Relaxed structures: ScInO3

The amount of Cl in ScInO3 was varied, by putting it in place of one O atom in cells of 20 and 10 atoms. In each cell the atoms and the lattice relaxed.

Cl substituting for O in ScInO3 (R-3), 8.33% Cl, relaxed in r2SCAN (VASP):
20
Lattice="-2.7376 4.8326 -0.074 2.809 4.8739 -0.1661 0.1482 -2.9757 -10.3902" pbc="T T T"
In 0.132 6.587 -10.588
Sc 0.122 3.371 -10.068
O 1.262 5.028 -9.501
O 0.966 1.597 -9.403
O 0.902 -1.301 -9.342
In 0.141 0.194 -7.933
O -0.958 5.173 -6.57
O -0.739 1.656 -6.426
O 2.325 3.699 -6.445
Sc 0.144 6.672 -5.844
In 0.269 3.544 -5.729
Sc 0.077 0.452 -4.931
O 0.991 5.331 -4.368
O 1.326 1.899 -4.259
Cl -1.554 3.448 -3.63
In -0.095 6.21 -2.658
O 1.611 6.284 -1.237
O -0.852 7.746 -1.222
O -0.89 4.89 -1.121
Sc -0.065 3.068 -0.511

Cl substituting for O in ScInO3 (R-3), 8.33% Cl, relaxed in PBEsol (VASP):
20
Lattice="-2.7268 4.8067 -0.074 2.796 4.8467 -0.169 0.1534 -2.9567 -10.4052" pbc="T T T"
In 0.133 6.551 -10.608
Sc 0.125 3.353 -10.091
O 1.26 4.992 -9.517
O 0.91 -1.292 -9.359
O 0.957 1.591 -9.419
In 0.144 0.192 -7.947
O -0.947 5.133 -6.572
O 2.308 3.679 -6.455
O -0.725 1.665 -6.431
Sc 0.148 6.636 -5.859
In 0.274 3.527 -5.694
Sc 0.084 0.453 -4.954
O 0.996 5.312 -4.387
O 1.323 1.902 -4.287
Cl -1.549 3.434 -3.645
In -0.099 6.176 -2.663
O 1.6 6.256 -1.238
O -0.858 7.698 -1.222
O -0.884 4.852 -1.125
Sc -0.067 3.049 -0.503

Cl substituting for O in ScInO3 (R-3), 16.7% Cl, spin-polarized, relaxed in r2SCAN (VASP):
10
Lattice="-2.7257 4.9427 0.5134 2.8868 5.0321 -0.1875 3.4416 -1.7956 -6.127" pbc="T T T"
Sc 3.428 5.11 -5.86
O 1.887 1.504 -4.865
O 1.67 5.004 -4.729
Cl 4.65 3.266 -4.33
In 0.571 5.602 -2.755
O 1.764 3.563 -1.095
O 1.668 6.661 -1.079
O -0.786 5.197 -0.762
Sc -0.113 3.279 -0.314
In -2.614 5.034 0.453

Cl substituting for O in ScInO3 (R-3), 16.7% Cl, spin-polarized, relaxed in PBEsol (VASP):
10
Lattice="-2.7116 4.9196 0.5295 2.8805 5.0116 -0.1771 3.4396 -1.8027 -6.087" pbc="T T T"
Sc 3.429 5.083 -5.813
O 1.895 1.471 -4.818
O 1.69 4.978 -4.663
Cl 4.649 3.242 -4.291
In 0.587 5.532 -2.703
O 1.742 3.554 -1.098
O 1.661 6.642 -1.063
O -0.767 5.178 -0.748
Sc -0.116 3.264 -0.296
In -2.6 5.015 0.481
